WVSi2 (Pmm2)

WVSi2 was built from WVC2 (Pmm2; itself made from WN by substitution) by replacing C by Si.

How was it computed?
Structure relaxed by PBE in the program GPAW. Relaxed separately: the machine-learned potential PET-OMAD-S.

Computing times, on virtual CPUs of a shared server
Method | k-points | Work | Runs | Total CPU time
PBE (GPAW) | 10×11×6 or 12×12×7 | 5 cells of 4 atoms, relaxed | 28 | 42 min
PET-OMAD-S | n/a | 5 cells of 4 atoms, relaxed, some with phonons and elastic constants | 129 | 0.7 min
This crystal was computed as one of a series. A total includes any relaxation, mostly from another method's geometry, and further runs for band edges, spin states, other properties or references, whose cells and meshes can differ.

The cell's proportions changed by 36% as it relaxed. The density of states is a broadened average over interpolated bands, and can be 20% or more from the value at the Fermi level itself. The Fermi velocity is from interpolated bands, which at times puts it 10 to 20% too low.

Where are the atoms?
data_WVSi2
_symmetry_space_group_name_H-M 'Pmm2'
_symmetry_Int_Tables_number 25
_cell_length_a 3.036
_cell_length_b 3.764
_cell_length_c 4.956
_cell_angle_alpha 90
_cell_angle_beta 90
_cell_angle_gamma 90
loop_
_atom_site_label
_atom_site_fract_x
_atom_site_fract_y
_atom_site_fract_z
Si1 0.5 0 0.8509
Si2 0 0 0.3252
V1 0 0.5 0.9932
W1 0.5 0.5 0.4973

What is known of its stability?
At 0 K, PET-OMAD-S finds no imaginary vibration in a supercell of 64 atoms.

What does the calculation predict?
Property | PBE | PET-OMAD-S
Formation energy (eV/atom) | −0.179 | −0.250
Volume per atom (Å³) | 14.16 | 13.74
Bulk modulus (GPa) | n/a | 201
Density of states at E_F (states/eV per atom) | 0.66 | n/a
Mean Fermi velocity (10⁵ m/s) | 3.5 | n/a

It has no band gap in PBE, and the states at the Fermi level are mainly V d and W d.